Relaxed structures: Ti3AlC

In Ti3AlC, one C atom in 7 was replaced by Cl or Br. All runs used one cell of 35 atoms, in which the atoms and the lattice relaxed.

Ti3AlC (R-3m), relaxed in HSE03:
{"group": "R-3m", "cell": {"a": 5.869, "c": 7.185}, "sites": [["Al", "3a", 0, 0, 0], ["C", "3b", 0, 0, 0.5], ["Ti", "9e", 0, 0.5, 0]]}

Cl substituting for C in Ti3AlC (R-3m), 1 in 7, relaxed in r2SCAN:
{"group": "R-3", "cell": {"a": 15.727, "c": 7.285}, "sites": [["Al", "3a", 0, 0, 0], ["Al", "18f", 0.0478, 0.2382, 0.6659], ["C", "18f", 0.0498, 0.2426, 0.1588], ["Cl", "3b", 0, 0, 0.5], ["Ti", "9e", 0, 0.5, 0], ["Ti", "18f", 0.0248, 0.6208, 0.3383], ["Ti", "18f", 0.0257, 0.1274, 0.3226], ["Ti", "18f", 0.0712, 0.8555, 0.9998]]}

Cl substituting for C in Ti3AlC (R-3m), 1 in 7, relaxed in PBEsol:
{"group": "R-3", "cell": {"a": 15.624, "c": 7.237}, "sites": [["Al", "3a", 0, 0, 0], ["Al", "18f", 0.0478, 0.2382, 0.666], ["C", "18f", 0.0498, 0.2424, 0.1591], ["Cl", "3b", 0, 0, 0.5], ["Ti", "9e", 0, 0.5, 0], ["Ti", "18f", 0.0249, 0.6208, 0.3381], ["Ti", "18f", 0.0257, 0.1272, 0.3227], ["Ti", "18f", 0.0712, 0.8555, 0.9997]]}

Cl substituting for C in Ti3AlC (R-3m), 1 in 7, relaxed in HSE06:
{"group": "R-3", "cell": {"a": 15.643, "c": 7.249}, "sites": [["Al", "3a", 0, 0, 0], ["Al", "18f", 0.0478, 0.2381, 0.6661], ["C", "18f", 0.0499, 0.2428, 0.1583], ["Cl", "3b", 0, 0, 0.5], ["Ti", "9e", 0, 0.5, 0], ["Ti", "18f", 0.0251, 0.6211, 0.3384], ["Ti", "18f", 0.0259, 0.1276, 0.3226], ["Ti", "18f", 0.0711, 0.8553, 0.9999]]}

Cl substituting for C in Ti3AlC (R-3m), 1 in 7, relaxed in HSE03:
{"group": "R-3", "cell": {"a": 15.657, "c": 7.255}, "sites": [["Al", "3a", 0, 0, 0], ["Al", "18f", 0.0478, 0.2381, 0.666], ["C", "18f", 0.0499, 0.2428, 0.1584], ["Cl", "3b", 0, 0, 0.5], ["Ti", "9e", 0, 0.5, 0], ["Ti", "18f", 0.025, 0.6209, 0.3386], ["Ti", "18f", 0.0258, 0.1275, 0.3226], ["Ti", "18f", 0.0711, 0.8554, 0]]}

Br substituting for C in Ti3AlC (R-3m), 1 in 7, relaxed in r2SCAN:
{"group": "R-3", "cell": {"a": 15.819, "c": 7.336}, "sites": [["Al", "3a", 0, 0, 0], ["Al", "18f", 0.0474, 0.2383, 0.6618], ["Br", "3b", 0, 0, 0.5], ["C", "18f", 0.0513, 0.2452, 0.1541], ["Ti", "9e", 0, 0.5, 0], ["Ti", "18f", 0.019, 0.1299, 0.3173], ["Ti", "18f", 0.0225, 0.6187, 0.3511], ["Ti", "18f", 0.0687, 0.8545, 0.0061]]}

Br substituting for C in Ti3AlC (R-3m), 1 in 7, relaxed in PBEsol:
{"group": "R-3", "cell": {"a": 15.717, "c": 7.286}, "sites": [["Al", "3a", 0, 0, 0], ["Al", "18f", 0.0477, 0.2376, 0.6647], ["Br", "3b", 0, 0, 0.5], ["C", "18f", 0.0513, 0.2452, 0.154], ["Ti", "9e", 0, 0.5, 0], ["Ti", "18f", 0.0248, 0.6217, 0.3436], ["Ti", "18f", 0.0258, 0.1315, 0.3163], ["Ti", "18f", 0.071, 0.8539, 0.0004]]}

Br substituting for C in Ti3AlC (R-3m), 1 in 7, relaxed in HSE06:
{"group": "R-3", "cell": {"a": 15.724, "c": 7.31}, "sites": [["Al", "3a", 0, 0, 0], ["Al", "18f", 0.0476, 0.2379, 0.6619], ["Br", "3b", 0, 0, 0.5], ["C", "18f", 0.0514, 0.2454, 0.1535], ["Ti", "9e", 0, 0.5, 0], ["Ti", "18f", 0.0205, 0.1305, 0.3173], ["Ti", "18f", 0.0228, 0.6192, 0.3514], ["Ti", "18f", 0.0688, 0.8539, 0.0059]]}

Br substituting for C in Ti3AlC (R-3m), 1 in 7, relaxed in HSE03:
{"group": "R-3", "cell": {"a": 15.742, "c": 7.313}, "sites": [["Al", "3a", 0, 0, 0], ["Al", "18f", 0.0475, 0.2381, 0.6616], ["Br", "3b", 0, 0, 0.5], ["C", "18f", 0.0514, 0.2453, 0.1537], ["Ti", "9e", 0, 0.5, 0], ["Ti", "18f", 0.0198, 0.1303, 0.3174], ["Ti", "18f", 0.0226, 0.6188, 0.3517], ["Ti", "18f", 0.0686, 0.8541, 0.0063]]}
